Relaxed structures from a DFT study of interstitial Fe in HfO2 (P21/c)

They can include metastable forms and reference structures, such as a clean host or a free molecule. Learned potentials proposed many of the starting structures, and made any amorphous part.

A periodic cell (FeHf48O96, charge +1, atomic moments summing to 2.9 μB), relaxed in r2SCAN:
145
Lattice="-4.249 10.3634 -5.2171 -4.249 -10.3634 -5.2171 -6.8419 0 10.4537" pbc="T T T"
Hf -7.776 0.221 -8.782
O -8.731 -1.326 -7.685
O -6.857 -4.303 -7.027
O -6.895 0.867 -6.989
Hf -10.305 -0.213 -6.698
Hf -8.031 -2.807 -6.295
Hf -8.048 2.403 -6.277
O -6.317 -1.716 -6.024
O -6.315 3.464 -6.02
O -4.532 -9.088 -5.295
O -4.488 -3.921 -5.339
O -9.601 1.257 -5.313
O -4.492 1.255 -5.339
O -4.493 6.436 -5.332
O -9.123 -1.257 -5.109
O -7.295 -3.457 -4.408
O -7.283 1.741 -4.405
O -7.299 6.905 -4.403
Hf -5.6 -7.536 -4.13
Hf -10.676 -2.403 -4.144
Hf -5.566 -2.378 -4.135
Hf -5.561 2.815 -4.128
Hf -5.595 7.983 -4.125
Hf -8.472 -4.968 -3.687
Hf -3.353 -4.957 -3.691
Hf -8.42 0.213 -3.724
Hf -3.351 0.216 -3.69
Hf -8.471 5.397 -3.681
Hf -3.348 5.402 -3.695
O -6.752 -6.036 -3.41
O -11.829 -0.867 -3.433
O -6.717 -0.859 -3.425
O -6.747 4.315 -3.411
O -5.002 -8.985 -2.669
O -10.039 -3.859 -2.713
O -4.921 -3.845 -2.723
O -9.994 1.326 -2.737
O -4.917 1.337 -2.722
O -4.918 6.521 -2.724
O -4.436 -6.505 -2.491
O -9.473 -1.379 -2.536
O -4.427 -1.335 -2.492
O -9.557 3.842 -2.48
O -4.435 3.853 -2.492
O -7.723 -4.327 -1.795
O -2.611 -4.308 -1.8
O -12.763 0.91 -1.804
O -7.728 0.852 -1.796
O -2.608 0.873 -1.797
O -7.729 6.048 -1.793
Hf -10.948 -0.221 -1.64
Hf -6.004 -5.396 -1.517
Hf -6 -0.22 -1.517
Hf -6.005 4.966 -1.524
Hf -8.876 -2.828 -1.075
Hf -3.787 -2.805 -1.083
Hf -8.881 2.381 -1.079
Hf -3.791 2.376 -1.08
Hf -8.914 7.549 -1.076
O -7.181 -6.906 -0.796
O -12.274 -1.736 -0.841
O -7.164 -1.737 -0.806
O -2.06 -1.724 -0.799
O -7.177 3.458 -0.801
O -2.077 3.473 -0.805
O -7.193 8.623 -0.8
O -10.467 -3.931 -0.099
O -5.352 -3.927 -0.109
O -10.482 1.255 -0.122
O -5.361 1.256 -0.111
O -10.475 6.436 -0.1
O -5.35 6.437 -0.116
Fe -12.782 0.001 0.017
O -9.987 -6.442 0.135
O -4.876 -6.437 0.129
O -9.943 -1.276 0.091
O -4.865 -1.256 0.123
O -9.982 3.928 0.128
O -4.875 3.927 0.122
O -8.158 -8.647 0.82
O -13.253 -3.462 0.805
O -8.149 -3.473 0.818
O -8.166 1.724 0.812
O -3.063 1.736 0.819
O -8.159 6.899 0.816
O -13.292 1.736 0.874
Hf -6.445 -7.557 1.09
Hf -11.516 -2.41 1.093
Hf -6.435 -2.377 1.093
Hf -11.532 2.841 1.113
Hf -6.439 2.804 1.096
Hf -9.324 -4.973 1.54
Hf -9.33 0.21 1.524
Hf -4.227 0.219 1.53
Hf -9.326 5.4 1.535
O -7.618 -6.06 1.823
O -12.803 -0.91 1.838
O -7.618 -0.872 1.81
O -2.499 -0.852 1.809
O -12.725 4.32 1.822
O -7.615 4.309 1.814
O -5.791 -3.853 2.505
O -10.894 -3.847 2.503
O -10.923 1.329 2.492
O -5.8 1.335 2.505
O -10.902 6.519 2.512
O -10.423 -6.517 2.746
O -10.44 -1.334 2.715
O -5.309 -1.338 2.735
O -10.415 3.845 2.737
O -5.305 3.845 2.736
O -10.394 9.035 2.757
O -8.592 -4.316 3.432
O -8.603 0.861 3.419
O -3.51 0.859 3.438
O -8.592 6.044 3.428
Hf -11.993 -5.39 3.71
Hf -6.878 -5.402 3.709
Hf -11.989 -0.21 3.719
Hf -6.875 -0.216 3.703
Hf -11.991 4.963 3.714
Hf -6.873 4.957 3.705
Hf -9.761 -2.805 4.147
Hf -9.762 2.37 4.147
Hf -4.66 2.378 4.149
Hf -9.785 7.523 4.137
Hf -9.801 -7.953 4.157
O -8.064 -6.902 4.444
O -8.047 -1.721 4.427
O -8.044 3.451 4.427
O -6.223 1.25 5.127
O -10.85 -6.433 5.349
O -10.845 -1.25 5.341
O -5.734 -1.254 5.352
O -10.842 3.928 5.35
O -10.835 9.108 5.372
O -9.024 -3.451 6.04
O -9.021 1.721 6.04
Hf -7.306 -2.369 6.32
Hf -7.307 2.805 6.32
Hf -5.08 0.21 6.748
O -8.465 -0.861 7.048
O -8.476 4.316 7.035
O -6.627 1.334 7.751
Hf -7.738 -0.21 8.943

A periodic cell (FeHf48O96, charge +3, atomic moments summing to 2.9 μB), relaxed in r2SCAN:
145
Lattice="-4.249 10.3634 -5.2171 -4.249 -10.3634 -5.2171 -6.8419 0 10.4537" pbc="T T T"
Hf -7.884 0.236 -8.764
O -8.722 -1.311 -7.687
O -6.862 -4.297 -7.032
O -6.9 0.873 -7.044
Hf -10.332 -0.215 -6.676
Hf -8.032 -2.802 -6.292
Hf -8.048 2.417 -6.27
O -6.307 -1.704 -6.09
O -6.318 3.466 -6.017
O -4.518 -9.081 -5.284
O -4.491 -3.927 -5.337
O -9.598 1.257 -5.309
O -4.492 1.259 -5.343
O -4.488 6.444 -5.333
O -9.127 -1.257 -5.112
O -7.29 -3.445 -4.42
O -7.269 1.738 -4.418
O -7.302 6.906 -4.403
Hf -10.677 -2.417 -4.151
Hf -5.635 -7.522 -4.131
Hf -5.557 -2.38 -4.147
Hf -5.556 2.829 -4.123
Hf -5.618 7.977 -4.126
Hf -8.473 -4.964 -3.692
Hf -3.36 -4.959 -3.683
Hf -8.393 0.215 -3.745
Hf -3.352 0.218 -3.688
Hf -8.471 5.391 -3.68
Hf -3.353 5.406 -3.694
O -6.757 -6.027 -3.407
O -11.825 -0.873 -3.377
O -6.701 -0.852 -3.447
O -6.747 4.316 -3.409
O -5.036 -8.972 -2.661
O -10.038 -3.859 -2.706
O -4.924 -3.841 -2.724
O -10.003 1.311 -2.734
O -4.914 1.345 -2.721
O -4.92 6.536 -2.72
O -4.439 -6.505 -2.497
O -9.44 -1.392 -2.543
O -4.421 -1.334 -2.494
O -9.556 3.828 -2.483
O -4.431 3.865 -2.493
O -7.719 -4.337 -1.796
O -2.607 -4.311 -1.809
O -7.735 0.842 -1.803
O -2.603 0.885 -1.799
O -7.729 6.047 -1.795
Hf -10.841 -0.236 -1.657
O -12.837 0.787 -1.621
Hf -6.003 -5.4 -1.512
Hf -5.992 -0.218 -1.521
Hf -6.006 4.973 -1.524
Hf -8.842 -2.842 -1.073
Hf -3.794 -2.807 -1.088
Hf -8.858 2.387 -1.078
Hf -3.804 2.38 -1.083
Hf -8.92 7.535 -1.08
O -7.187 -6.918 -0.783
O -7.155 -1.735 -0.807
O -2.054 -1.728 -0.8
O -12.317 -1.614 -0.778
O -7.174 3.458 -0.8
O -2.081 3.476 -0.802
O -7.208 8.626 -0.786
O -10.473 -3.918 -0.095
O -5.351 -3.929 -0.109
O -10.489 1.224 -0.114
O -5.368 1.255 -0.111
O -10.475 6.429 -0.094
O -5.356 6.441 -0.109
Fe -12.783 0.001 0.017
O -9.986 -6.437 0.134
O -4.871 -6.441 0.122
O -9.958 -1.282 0.08
O -4.86 -1.255 0.124
O -9.988 3.919 0.13
O -4.876 3.929 0.122
O -8.146 -3.476 0.816
O -13.25 -3.429 0.814
O -13.25 1.615 0.811
O -8.173 1.728 0.814
O -3.072 1.735 0.82
O -8.158 6.898 0.813
O -8.169 -8.66 0.887
Hf -6.445 -7.562 1.088
Hf -11.471 -2.485 1.104
Hf -6.423 -2.38 1.096
Hf -11.497 2.847 1.114
Hf -6.434 2.807 1.102
Hf -9.303 -4.984 1.543
Hf -9.312 0.21 1.534
Hf -4.236 0.218 1.534
Hf -9.321 5.409 1.539
O -12.73 -0.787 1.654
O -7.614 -6.066 1.829
O -7.624 -0.885 1.813
O -2.493 -0.842 1.817
O -12.748 4.266 1.822
O -7.62 4.311 1.822
O -10.884 -3.864 2.514
O -5.796 -3.865 2.507
O -10.915 1.337 2.495
O -5.807 1.334 2.508
O -10.908 6.511 2.516
O -10.434 -6.499 2.736
O -10.485 -1.345 2.709
O -5.313 -1.345 2.735
O -5.304 3.841 2.738
O -10.41 3.853 2.734
O -10.402 9.027 2.755
O -8.591 -4.325 3.437
O -8.607 0.856 3.421
O -8.57 6.097 3.429
O -3.527 0.852 3.46
Hf -12.015 -5.379 3.707
Hf -6.874 -5.406 3.708
Hf -11.97 -0.168 3.73
Hf -6.875 -0.218 3.702
Hf -11.997 4.955 3.711
Hf -6.867 4.96 3.697
Hf -9.847 -7.879 4.146
Hf -9.752 2.38 4.15
Hf -9.821 7.517 4.136
Hf -9.758 -2.81 4.157
Hf -4.671 2.38 4.161
O -8.068 -6.935 4.436
O -8.05 -1.723 4.43
O -8.042 3.459 4.425
O -6.225 1.243 5.133
O -10.846 -6.445 5.346
O -10.845 -1.243 5.335
O -10.843 3.935 5.345
O -5.735 -1.259 5.357
O -10.83 9.139 5.364
O -9.027 -3.459 6.042
O -9.019 1.723 6.038
Hf -7.317 -2.38 6.317
Hf -7.311 2.81 6.311
Hf -5.099 0.168 6.737
O -8.463 -0.856 7.047
O -8.478 4.325 7.03
O -6.584 1.345 7.759
Hf -7.757 -0.21 8.934

A periodic cell (FeHf48O96, atomic moments summing to 2.1 μB), relaxed in r2SCAN:
145
Lattice="-4.249 10.3634 -5.2171 -4.249 -10.3634 -5.2171 -6.8419 0 10.4537" pbc="T T T"
Hf -7.583 0.203 -8.903
O -8.679 -1.341 -7.701
O -6.903 -4.354 -6.986
O -6.857 0.856 -7.005
Hf -10.254 -0.219 -6.731
Hf -8.038 -2.816 -6.293
Hf -8.035 2.365 -6.283
O -6.315 -1.74 -6.01
O -6.314 3.451 -6.014
O -4.485 -9.126 -5.329
O -4.556 -3.98 -5.253
O -4.49 1.243 -5.325
O -9.608 1.252 -5.319
O -4.479 6.434 -5.332
O -9.122 -1.257 -5.087
O -7.315 -3.453 -4.388
O -7.294 1.716 -4.396
O -7.281 6.908 -4.4
Hf -5.578 -7.58 -4.122
Hf -10.688 -2.38 -4.121
Hf -5.608 -2.381 -4.09
Hf -5.568 2.795 -4.124
Hf -5.565 7.988 -4.125
Hf -8.465 -4.979 -3.689
Hf -3.377 -4.996 -3.656
Hf -8.479 0.22 -3.675
Hf -3.353 0.206 -3.683
Hf -8.439 5.384 -3.687
Hf -3.35 5.389 -3.685
O -6.741 -6.062 -3.408
O -11.864 -0.875 -3.394
O -6.762 -0.863 -3.396
O -6.734 4.301 -3.407
O -4.911 -9.041 -2.714
O -10.028 -3.85 -2.712
O -4.925 -3.85 -2.691
O -10.043 1.336 -2.71
O -4.923 1.319 -2.716
O -4.923 6.513 -2.724
O -4.445 -6.53 -2.471
O -9.555 -1.338 -2.472
O -4.444 -1.34 -2.485
O -9.56 3.848 -2.482
O -4.436 3.826 -2.486
O -7.715 -4.322 -1.818
O -2.609 -4.329 -1.786
O -12.837 0.862 -1.785
O -7.736 0.866 -1.775
O -2.61 0.851 -1.799
O -7.701 6.045 -1.789
Hf -6.006 -5.407 -1.508
Hf -11.123 -0.225 -1.502
Hf -6.009 -0.217 -1.506
Hf -5.991 4.96 -1.516
Hf -8.879 -2.825 -1.102
Hf -3.763 -2.805 -1.085
Hf -8.899 2.391 -1.08
Hf -3.793 2.353 -1.075
Hf -8.892 7.545 -1.082
O -7.19 -6.902 -0.784
O -7.152 -1.751 -0.818
O -12.267 -1.73 -0.768
O -2.042 -1.734 -0.807
O -2.08 3.415 -0.79
O -7.174 3.463 -0.805
O -7.18 8.639 -0.792
O -10.463 -3.929 -0.101
O -5.309 -3.94 -0.115
O -10.475 1.26 -0.102
O -5.367 1.258 -0.099
O -10.476 6.445 -0.115
O -5.358 6.432 -0.106
O -4.874 -6.451 0.134
O -10.006 -6.444 0.13
O -4.814 -1.234 0.102
O -9.994 3.938 0.123
O -4.865 3.917 0.125
O -9.923 -1.266 0.169
O -8.035 -3.591 0.724
O -8.166 -8.648 0.823
O -13.257 -3.483 0.832
O -13.263 1.715 0.826
O -3.05 1.706 0.821
O -8.181 1.798 0.821
O -8.162 6.905 0.817
Hf -6.457 -7.55 1.105
Hf -11.508 -2.417 1.132
Hf -6.339 -2.409 1.06
Hf -11.561 2.825 1.102
Hf -6.435 2.818 1.096
Hf -4.221 0.213 1.541
Hf -9.338 0.302 1.526
Hf -9.332 5.401 1.536
Hf -9.39 -4.952 1.562
O -7.529 -0.719 1.703
O -7.644 -6.066 1.841
O -12.7 -0.879 1.837
O -2.494 -0.871 1.813
O -12.735 4.304 1.839
O -7.606 4.327 1.813
Fe -8.649 -2.335 2.136
O -5.73 -3.876 2.496
O -5.787 1.343 2.514
O -10.917 1.358 2.521
O -10.899 6.516 2.504
O -11.046 -3.917 2.598
O -5.287 -1.337 2.742
O -5.301 3.849 2.739
O -10.41 3.854 2.743
O -10.409 9.019 2.741
O -10.427 -6.534 2.75
O -10.376 -1.339 2.764
O -8.581 -4.231 3.389
O -8.59 0.873 3.423
O -3.475 0.869 3.433
O -8.585 6.05 3.43
Hf -12.012 -5.431 3.738
Hf -6.878 -5.391 3.688
Hf -11.991 -0.224 3.718
Hf -6.861 -0.209 3.703
Hf -11.976 4.962 3.722
Hf -6.874 4.958 3.708
Hf -9.766 -7.997 4.154
Hf -9.771 2.374 4.158
Hf -4.656 2.374 4.15
Hf -9.745 7.553 4.164
Hf -9.882 -2.839 4.27
O -8.068 -6.875 4.438
O -8.086 -1.721 4.385
O -8.056 3.457 4.429
O -6.225 1.244 5.109
O -5.754 -1.263 5.34
O -10.85 -6.465 5.37
O -10.878 -1.271 5.381
O -10.849 3.917 5.356
O -10.83 9.1 5.359
O -9.024 1.706 6.039
O -9.027 -3.494 6.063
Hf -7.303 -2.387 6.306
Hf -7.31 2.796 6.322
Hf -5.085 0.206 6.755
O -8.476 -0.888 7.029
O -8.499 4.275 7.055
O -6.649 1.321 7.725
Hf -7.724 -0.227 8.927

A periodic cell (FeHf24O48, atomic moments summing to 2 μB), relaxed in r2SCAN:
73
Lattice="5.9776 -5.1817 -5.2301 5.9776 5.1817 -5.2301 3.3847 0 10.4407" pbc="T T T"
O 8.48 0.843 -7.019
Hf 10.205 -0.229 -6.728
Hf 7.339 -2.854 -6.317
Hf 7.303 2.321 -6.274
O 9.085 -1.791 -6.055
O 10.849 1.215 -5.326
O 6.413 -1.378 -5.153
O 11.353 -1.299 -5.088
O 6.231 3.897 -5.073
O 8.102 -3.541 -4.432
O 8.044 1.659 -4.409
Hf 9.784 -2.422 -4.133
Hf 9.756 2.752 -4.104
Hf 6.87 0.127 -3.679
Hf 11.998 0.169 -3.689
O 8.599 -0.955 -3.392
O 5.339 -3.858 -2.71
O 5.278 1.335 -2.736
O 10.412 1.282 -2.718
O 10.917 -1.387 -2.49
O 5.796 3.836 -2.461
O 5.786 -1.356 -2.433
O 7.641 -4.333 -1.795
O 2.497 0.78 -1.788
O 7.61 0.83 -1.797
O 12.701 0.786 -1.788
Hf 4.208 -0.286 -1.454
Hf 9.337 -0.26 -1.524
Hf 14.434 -0.253 -1.503
Hf 6.443 -2.852 -1.065
Hf 6.444 2.335 -1.071
O 3.031 -1.768 -0.761
O 8.156 -1.754 -0.788
O 8.151 3.414 -0.79
O 4.886 1.192 -0.106
O 9.973 1.219 -0.108
O 10.478 -1.28 0.094
O 5.338 -1.307 0.165
O 7.185 -3.503 0.824
O 7.171 1.681 0.83
O 12.306 1.695 0.791
Hf 8.909 -2.408 1.076
Hf 8.888 2.758 1.098
Hf 11.128 0.209 1.511
Hf 0.916 0.201 1.553
Hf 6.008 0.164 1.559
O 2.611 -0.932 1.849
O 7.729 -0.911 1.795
O 12.862 -0.824 1.808
O 7.735 4.273 1.819
O 9.505 -3.886 2.523
O 4.453 1.287 2.515
O 9.565 1.297 2.494
O 10.083 -1.4 2.673
O 4.929 -1.38 2.767
O 10.016 3.808 2.766
O 6.765 0.818 3.471
Hf 3.357 -0.268 3.723
Hf 8.525 -0.299 3.654
Hf 5.588 -2.86 4.155
Hf 5.565 2.342 4.152
O 7.355 -1.854 4.347
O 7.297 3.41 4.448
O 9.146 -3.981 5.122
O 3.997 1.214 5.122
O 9.113 1.202 5.106
O 4.473 -1.3 5.366
Fe 7.646 0.316 6.032
O 6.22 1.785 6.142
Hf 8.095 -2.386 6.26
Hf 8.04 2.888 6.358
Hf 5.027 0.166 6.806
O 6.75 -1.011 7.067

A periodic cell (FeHf48O96, charge +1, atomic moments summing to 2.9 μB), relaxed in r2SCAN:
145
Lattice="-4.249 10.3634 -5.2171 -4.249 -10.3634 -5.2171 -6.8419 0 10.4537" pbc="T T T"
Hf -7.607 0.214 -8.908
O -8.681 -1.34 -7.706
O -6.858 -4.317 -7.019
O -6.873 0.86 -7.009
Hf -10.247 -0.214 -6.735
Hf -8.042 -2.813 -6.298
Hf -8.041 2.375 -6.295
O -6.322 -1.738 -6.018
O -6.313 3.448 -6.011
O -4.48 -9.108 -5.335
O -4.489 -3.934 -5.333
O -4.566 1.205 -5.265
O -9.61 1.256 -5.326
O -4.49 6.427 -5.33
O -9.116 -1.256 -5.095
O -7.293 -3.457 -4.407
O -7.321 1.733 -4.389
O -7.296 6.904 -4.4
Hf -5.567 -7.552 -4.128
Hf -10.684 -2.36 -4.125
Hf -5.577 -2.382 -4.126
Hf -5.626 2.808 -4.082
Hf -5.573 7.985 -4.127
Hf -8.455 -4.953 -3.683
Hf -3.349 -4.968 -3.691
Hf -8.474 0.21 -3.685
Hf -3.38 0.181 -3.653
Hf -8.482 5.409 -3.683
Hf -3.361 5.399 -3.675
O -6.739 -6.044 -3.411
O -11.86 -0.854 -3.405
O -6.747 -0.868 -3.408
O -6.769 4.324 -3.396
O -4.92 -9.027 -2.724
O -10.036 -3.84 -2.71
O -4.913 -3.848 -2.721
O -10.038 1.34 -2.712
O -4.928 1.336 -2.695
O -4.929 6.513 -2.715
O -4.43 -6.517 -2.488
O -9.556 -1.33 -2.479
O -4.443 -1.339 -2.48
O -9.555 3.848 -2.476
O -4.449 3.847 -2.482
O -7.719 -4.306 -1.796
O -2.608 -4.319 -1.794
O -12.839 0.876 -1.791
O -7.724 0.868 -1.798
O -2.613 0.852 -1.784
O -7.738 6.054 -1.782
Hf -6.002 -5.398 -1.518
Hf -11.13 -0.216 -1.515
Hf -6.012 -0.219 -1.515
Hf -6.014 4.975 -1.512
Hf -8.897 -2.81 -1.078
Hf -3.785 -2.811 -1.071
Hf -8.898 2.371 -1.1
Hf -3.76 2.376 -1.093
Hf -8.898 7.577 -1.085
O -7.185 -6.897 -0.798
O -12.304 -1.72 -0.791
O -7.194 -1.712 -0.788
O -2.066 -1.728 -0.799
O -7.159 3.437 -0.804
O -2.045 3.452 -0.814
O -7.178 8.649 -0.803
O -10.474 -3.929 -0.107
O -5.361 -3.92 -0.108
O -10.452 1.248 -0.088
O -5.329 1.259 -0.115
O -10.475 6.45 -0.107
O -5.364 6.445 -0.103
O -10.009 -6.435 0.114
O -4.875 -6.433 0.125
O -10.002 -1.279 0.125
O -4.876 -1.255 0.124
O -4.817 3.952 0.104
O -9.951 3.921 0.157
O -8.167 -8.634 0.812
O -13.277 -3.47 0.819
O -8.164 -3.463 0.814
O -8.104 1.641 0.784
O -13.264 1.716 0.826
O -3.038 1.734 0.814
O -8.175 6.959 0.816
Hf -6.305 2.798 1.042
Hf -6.443 -7.556 1.088
Hf -11.575 -2.389 1.099
Hf -6.446 -2.372 1.095
Hf -11.556 2.796 1.11
Hf -9.33 -4.968 1.535
Hf -9.384 0.138 1.537
Hf -4.192 0.209 1.528
Hf -9.356 5.484 1.514
O -7.565 4.413 1.723
O -7.616 -6.052 1.82
O -12.732 -0.879 1.827
O -7.644 -0.885 1.833
O -2.488 -0.873 1.809
O -12.708 4.311 1.834
Fe -8.545 2.767 2.316
O -10.9 -3.85 2.505
O -5.796 -3.842 2.503
O -5.745 1.322 2.489
O -10.914 6.537 2.512
O -10.927 1.326 2.551
O -10.414 -6.52 2.731
O -10.421 -1.339 2.743
O -5.314 -1.327 2.731
O -5.294 3.853 2.722
O -10.414 9.038 2.737
O -10.37 3.854 2.761
O -8.588 -4.312 3.428
O -8.581 0.943 3.398
O -3.463 0.869 3.424
O -8.587 6.064 3.412
Hf -11.977 -5.4 3.708
Hf -6.874 -5.398 3.706
Hf -12.011 -0.235 3.723
Hf -6.869 -0.207 3.699
Hf -11.998 4.967 3.72
Hf -6.858 4.995 3.702
Hf -9.761 -7.987 4.149
Hf -4.643 2.372 4.133
Hf -9.772 7.561 4.149
Hf -9.765 -2.814 4.157
Hf -9.902 2.362 4.327
O -8.029 -6.908 4.439
O -8.067 -1.688 4.435
O -8.1 3.467 4.387
O -6.231 1.271 5.101
O -5.745 -1.24 5.338
O -10.832 -6.438 5.353
O -10.848 -1.274 5.358
O -10.886 3.917 5.392
O -10.847 9.103 5.353
O -9.015 -3.466 6.037
O -9.037 1.7 6.08
Hf -7.315 -2.352 6.316
Hf -7.301 2.804 6.311
Hf -5.084 0.223 6.75
O -8.483 4.304 7.026
O -8.491 -0.878 7.055
O -6.655 1.341 7.718
Hf -7.731 -0.221 8.937

A periodic cell (FeHf48O96, charge +1, atomic moments summing to 2.9 μB), relaxed in r2SCAN:
145
Lattice="-4.249 10.3634 -5.2171 -4.249 -10.3634 -5.2171 -6.8419 0 10.4537" pbc="T T T"
Hf -7.619 0.239 -8.913
O -8.692 -1.331 -7.684
O -6.837 0.873 -7.035
O -6.891 -4.358 -6.943
Hf -10.277 -0.209 -6.729
Hf -8.026 2.371 -6.3
Hf -8.201 -2.81 -6.191
O -6.39 -1.668 -5.994
O -6.311 3.458 -6.023
O -4.487 -9.113 -5.326
O -4.513 -3.92 -5.348
O -9.597 1.254 -5.329
O -4.48 1.262 -5.336
O -4.465 6.44 -5.309
O -9.158 -1.263 -5.076
O -7.326 -3.45 -4.381
O -7.286 1.714 -4.414
O -7.289 6.902 -4.402
Hf -5.577 -7.559 -4.125
Hf -10.731 -2.376 -4.091
Hf -5.58 -2.378 -4.118
Hf -5.579 2.802 -4.13
Hf -5.578 7.988 -4.115
Hf -8.474 -4.989 -3.672
Hf -3.351 -4.959 -3.694
Hf -8.461 0.217 -3.685
Hf -3.348 0.217 -3.692
Hf -8.472 5.398 -3.685
Hf -3.384 5.367 -3.684
O -6.743 -6.053 -3.412
O -6.748 -0.871 -3.41
O -11.868 -0.848 -3.408
O -6.755 4.303 -3.411
O -4.919 -9.029 -2.718
O -10.028 -3.847 -2.706
O -4.922 -3.845 -2.725
O -10.028 1.339 -2.722
O -4.918 1.332 -2.726
O -4.954 6.501 -2.689
O -4.43 -6.519 -2.491
O -9.551 -1.332 -2.501
O -4.434 -1.339 -2.501
O -9.558 3.85 -2.483
O -4.439 3.843 -2.494
O -7.711 -4.33 -1.796
O -2.609 -4.31 -1.802
O -12.836 0.876 -1.793
O -7.726 0.869 -1.795
O -2.612 0.861 -1.8
O -7.74 6.04 -1.788
Hf -5.991 -5.405 -1.517
Hf -11.102 -0.182 -1.538
Hf -5.997 -0.209 -1.523
Hf -6.028 4.947 -1.519
Hf -8.846 -2.802 -1.116
Hf -3.781 -2.805 -1.077
Hf -8.901 2.381 -1.075
Hf -3.783 2.368 -1.079
Hf -8.907 7.555 -1.075
O -7.177 -6.904 -0.8
O -12.263 -1.713 -0.822
O -7.146 -1.731 -0.814
O -2.054 -1.728 -0.794
O -2.057 3.44 -0.802
O -7.182 3.45 -0.798
O -7.181 8.627 -0.796
O -10.423 -3.915 -0.128
O -5.348 -3.927 -0.11
O -10.469 1.271 -0.102
O -5.352 1.257 -0.111
O -10.481 6.44 -0.1
O -5.427 6.401 -0.066
O -9.987 -6.429 0.132
O -4.865 -6.442 0.12
O -4.859 -1.255 0.12
O -9.9 -1.206 0.069
O -9.985 3.932 0.132
O -4.865 3.917 0.119
O -8.159 -8.636 0.818
O -13.198 -3.489 0.818
O -8.161 -3.441 0.815
O -13.265 1.715 0.823
O -8.152 1.741 0.817
O -3.043 1.719 0.814
O -8.187 6.914 0.831
Hf -11.379 -2.365 0.951
Hf -6.436 -7.554 1.087
Hf -6.431 -2.37 1.096
Hf -11.552 2.816 1.1
Hf -6.433 2.808 1.094
Hf -9.314 -4.969 1.534
Hf -9.304 0.239 1.537
Hf -4.221 0.216 1.53
Hf -9.339 5.398 1.544
O -7.61 -6.045 1.81
O -12.713 -0.888 1.798
O -7.591 -0.85 1.804
O -2.497 -0.864 1.811
O -12.724 4.321 1.822
O -7.611 4.318 1.815
O -10.937 -3.841 2.492
O -5.793 -3.845 2.502
O -10.897 1.341 2.513
O -5.784 1.339 2.504
O -10.903 6.524 2.522
O -10.409 -6.52 2.74
Fe -13.098 -2.641 2.702
O -10.365 -1.31 2.699
O -5.297 -1.334 2.737
O -5.304 3.85 2.738
O -10.417 3.853 2.747
O -10.413 9.028 2.749
O -8.606 -4.312 3.422
O -8.579 0.885 3.43
O -3.483 0.871 3.426
O -8.587 6.06 3.435
Hf -11.96 -5.442 3.732
Hf -6.874 -5.392 3.708
Hf -11.939 -0.173 3.708
Hf -6.866 -0.212 3.706
Hf -11.986 4.969 3.715
Hf -6.873 4.968 3.699
Hf -9.756 -7.995 4.15
Hf -9.764 -2.794 4.137
Hf -4.653 2.378 4.148
Hf -9.763 7.563 4.147
Hf -9.752 2.387 4.152
O -8.048 -6.898 4.428
O -8.049 -1.716 4.423
O -8.046 3.473 4.435
O -6.222 1.264 5.118
O -10.869 -1.254 5.328
O -5.74 -1.252 5.349
O -10.843 -6.438 5.352
O -10.849 3.931 5.361
O -10.827 9.1 5.372
O -9.035 -3.449 6.031
O -9.02 1.727 6.044
Hf -7.307 -2.373 6.316
Hf -7.306 2.813 6.321
Hf -5.094 0.225 6.753
O -8.478 -0.869 7.04
O -8.491 4.312 7.057
O -6.656 1.338 7.73
Hf -7.735 -0.22 8.934

A periodic cell (FeHf24O48, charge +1, atomic moments summing to 2.9 μB), relaxed in r2SCAN:
73
Lattice="5.9776 -5.1817 -5.2301 5.9776 5.1817 -5.2301 3.3847 0 10.4407" pbc="T T T"
O 8.431 0.76 -6.918
Hf 10.235 -0.303 -6.72
Hf 7.358 -2.819 -6.341
Hf 7.205 2.388 -6.245
O 9.087 -1.798 -6.033
O 10.813 1.279 -5.373
O 6.317 -1.217 -5.168
O 11.363 -1.246 -5.096
O 6.211 3.926 -5.081
O 8.051 -3.452 -4.403
O 8.041 1.764 -4.39
Hf 9.783 -2.388 -4.116
Hf 9.783 2.815 -4.096
Hf 6.918 0.221 -3.69
Hf 11.997 0.218 -3.688
O 8.634 -0.852 -3.428
O 5.282 -3.858 -2.731
O 5.322 1.325 -2.704
O 10.429 1.34 -2.719
O 5.84 -1.336 -2.524
O 10.926 -1.339 -2.487
O 5.821 3.823 -2.481
Fe 3.553 -2.802 -2.21
O 7.612 -4.326 -1.798
O 2.547 0.862 -1.807
O 7.642 0.864 -1.792
O 12.733 0.874 -1.789
Hf 9.364 -0.22 -1.518
Hf 14.44 -0.215 -1.532
Hf 4.29 -0.142 -1.512
Hf 6.472 -2.802 -1.082
Hf 6.492 2.375 -1.065
O 8.19 -1.735 -0.813
O 3.002 -1.64 -0.751
O 8.198 3.458 -0.791
O 4.913 1.273 -0.088
O 10.029 1.252 -0.096
O 5.357 -1.25 0.112
O 10.494 -1.261 0.115
O 7.173 -3.45 0.812
O 7.214 1.724 0.822
O 12.365 1.719 0.865
Hf 8.92 -2.389 1.081
Hf 8.919 2.813 1.104
Hf 0.924 0.206 1.547
Hf 6.035 0.217 1.535
Hf 11.131 0.185 1.525
O 2.632 -0.859 1.825
O 7.753 -0.866 1.788
O 12.853 -0.88 1.824
O 7.731 4.322 1.811
O 9.579 -3.86 2.489
O 4.454 1.326 2.51
O 9.569 1.331 2.508
O 10.067 -1.35 2.696
O 4.944 -1.339 2.748
O 10.018 3.85 2.747
O 6.774 0.868 3.414
Hf 3.375 -0.207 3.717
Hf 8.505 -0.201 3.66
Hf 5.595 2.364 4.145
Hf 5.585 -2.798 4.159
O 7.323 -1.711 4.383
O 7.309 3.449 4.431
O 9.169 -3.924 5.078
O 4.02 1.247 5.118
O 9.086 1.244 5.136
O 4.528 -1.266 5.362
O 6.331 1.697 6.04
Hf 8.178 -2.357 6.145
Hf 8.032 2.795 6.328
Hf 5.163 0.197 6.765
O 6.876 -0.947 7.072
